Crystal record: SrLa2Hg3 (P4/mmm)

This crystal was derived from CaLa2Zn3 (P4/mmm) by replacing Zn by Hg, then replacing Ca by Sr.

Method
The geometry is from r2SCAN (500 eV cutoff) under symmetry constraints. Values from the hybrid HSE06, PBEsol and the machine-learned potential PET-OMAD-S follow a separate relaxation.

Computing times, on virtual CPUs of a shared Intel Xeon server
Method | k-points | One run
r2SCAN | 9×9×3 | 63 s on 1 CPU
PBEsol | 9×9×3 | 37 s on 1 CPU
r2SCAN+D3(BJ) | 9×9×3 | 55 s on 1 CPU
HSEsol | 7×7×3 | 65 s on 4 CPUs
HSE06 | 7×7×3 | 77 s on 4 CPUs
PET-OMAD-S | n/a | under 1 s on 1 CPU
One run is the wall time to compute the 6-atom cell from scratch, at fixed geometry with those k-points, plus any analysis of its bands, orbitals and charges, which differs between methods.

HSE06 tends to make a metal's bands too wide and its moments too large, so a GGA is often nearer to measurement. The density of states is a broadened average over interpolated bands, and can be 20% or more from the value at the Fermi level itself.

Structure
{"space_group": "P4/mmm (No. 123)", "abc_angstrom": [3.923, 3.923, 11.8], "angles": [90, 90, 90], "sites": [["Sr", "1a", 0, 0, 0], ["Hg", "1d", 0.5, 0.5, 0.5], ["Hg", "2h", 0.5, 0.5, 0.1788], ["La", "2g", 0, 0, 0.3372]]}

Stability
At 0 K, r2SCAN finds no imaginary vibration at the zone centre.

Properties
Formation energy (eV/atom): r2SCAN gives −0.591, HSE06 gives −0.585, PBEsol gives −0.566, PET-OMAD-S gives −0.640
Volume per atom (Å³): r2SCAN gives 30.27, HSE06 gives 30.75, PBEsol gives 29.00, PET-OMAD-S gives 28.82
Bulk modulus (GPa): HSE06 gives 43, PBEsol gives 47, PET-OMAD-S gives 47
Density of states at E_F (states/eV per atom): r2SCAN gives 0.92, HSE06 gives 0.77, PBEsol gives 1.00
Shear modulus (GPa): HSE06 gives 21, PBEsol gives 20, PET-OMAD-S gives 15
Debye temperature from elasticity (K): HSE06 gives 166, PBEsol gives 158, PET-OMAD-S gives 141
Highest phonon at Γ (cm⁻¹): r2SCAN gives 105, HSE06 gives 103, PBEsol gives 107, PET-OMAD-S gives 109

It has no band gap in r2SCAN. It has none in HSEsol or HSE06 either.